Relaxed structures: ZrCuSi2

The amount of Hf in ZrCuSi2 was varied, by putting it in place of one Zr atom in cells of 32 and 16 atoms. In each cell the atoms and the lattice relaxed.

ZrCuSi2 (P4/nmm), relaxed in BLYP (SIESTA):
{"group": "P4/nmm", "origin": 2, "cell": {"a": 3.767, "c": 9.358}, "sites": [["Cu", "2a", 0.25, 0.75, 0], ["Si", "2b", 0.25, 0.75, 0.5], ["Si", "2c", 0.25, 0.25, 0.1694], ["Zr", "2c", 0.25, 0.25, 0.7329]]}

Hf substituting for Zr in ZrCuSi2 (P4/nmm), 12.5% Hf, relaxed in r2SCAN (VASP):
{"group": "I4mm", "cell": {"a": 7.375, "c": 18.141}, "sites": [["Cu", "8d", 0, 0.2491, 0.2498], ["Cu", "8d", 0, 0.2504, 0.7497], ["Hf", "2a", 0, 0, 0.1177], ["Si", "2a", 0, 0, 0.3337], ["Si", "2a", 0, 0, 0.8328], ["Si", "4b", 0, 0.5, 0.3331], ["Si", "8c", 0.2494, 0.2494, 0.1662], ["Si", "8d", 0, 0.249, 0.0006], ["Si", "8d", 0, 0.2499, 0.5002], ["Zr", "2a", 0, 0, 0.6178], ["Zr", "4b", 0, 0.5, 0.1176], ["Zr", "8c", 0.2498, 0.2498, 0.8827]]}

Hf substituting for Zr in ZrCuSi2 (P4/nmm), 12.5% Hf, relaxed in PBEsol (GPAW):
{"group": "I4mm", "cell": {"a": 7.356, "c": 17.877}, "sites": [["Cu", "8d", 0, 0.2493, 0.2498], ["Cu", "8d", 0, 0.2503, 0.7498], ["Hf", "2a", 0, 0, 0.1179], ["Si", "2a", 0, 0, 0.3365], ["Si", "2a", 0, 0, 0.8358], ["Si", "4b", 0, 0.5, 0.336], ["Si", "8c", 0.2498, 0.2498, 0.1636], ["Si", "8d", 0, 0.2495, 0.0003], ["Si", "8d", 0, 0.2499, 0.5001], ["Zr", "2a", 0, 0, 0.6179], ["Zr", "4b", 0, 0.5, 0.1178], ["Zr", "8c", 0.2499, 0.2499, 0.8824]]}

Hf substituting for Zr in ZrCuSi2 (P4/nmm), 12.5% Hf, relaxed in BLYP (SIESTA):
{"group": "I4mm", "cell": {"a": 7.535, "c": 18.645}, "sites": [["Cu", "8d", 0, 0.2489, 0.2498], ["Cu", "8d", 0, 0.2505, 0.7496], ["Hf", "2a", 0, 0, 0.1166], ["Si", "2a", 0, 0, 0.3352], ["Si", "2a", 0, 0, 0.8341], ["Si", "4b", 0, 0.5, 0.3345], ["Si", "8c", 0.2494, 0.2494, 0.1648], ["Si", "8d", 0, 0.2488, 0.0006], ["Si", "8d", 0, 0.2498, 0.5002], ["Zr", "2a", 0, 0, 0.6167], ["Zr", "4b", 0, 0.5, 0.1165], ["Zr", "8c", 0.2498, 0.2498, 0.8838]]}

Hf substituting for Zr in ZrCuSi2 (P4/nmm), 25% Hf, relaxed in r2SCAN (VASP):
{"group": "I4mm", "cell": {"a": 5.206, "c": 18.143}, "sites": [["Cu", "8c", 0.2494, 0.2494, 0.7506], ["Hf", "2a", 0, 0, 0.8823], ["Si", "2a", 0, 0, 0.1673], ["Si", "2a", 0, 0, 0.6667], ["Si", "4b", 0, 0.5, 0.3342], ["Si", "8c", 0.249, 0.249, 0.9992], ["Zr", "2a", 0, 0, 0.3823], ["Zr", "4b", 0, 0.5, 0.117]]}

Hf substituting for Zr in ZrCuSi2 (P4/nmm), 25% Hf, relaxed in PBEsol (GPAW):
{"group": "I4mm", "cell": {"a": 5.197, "c": 17.878}, "sites": [["Cu", "8c", 0.2496, 0.2496, 0.7503], ["Hf", "2a", 0, 0, 0.8821], ["Si", "2a", 0, 0, 0.1643], ["Si", "2a", 0, 0, 0.6638], ["Si", "4b", 0, 0.5, 0.3366], ["Si", "8c", 0.2495, 0.2495, 0.9995], ["Zr", "2a", 0, 0, 0.3822], ["Zr", "4b", 0, 0.5, 0.1175]]}

Hf substituting for Zr in ZrCuSi2 (P4/nmm), 25% Hf, relaxed in BLYP (SIESTA):
{"group": "I4mm", "cell": {"a": 5.321, "c": 18.631}, "sites": [["Cu", "8c", 0.2493, 0.2493, 0.7506], ["Hf", "2a", 0, 0, 0.8833], ["Si", "2a", 0, 0, 0.1658], ["Si", "2a", 0, 0, 0.6651], ["Si", "4b", 0, 0.5, 0.3357], ["Si", "8c", 0.2488, 0.2488, 0.9992], ["Zr", "2a", 0, 0, 0.3835], ["Zr", "4b", 0, 0.5, 0.1159]]}
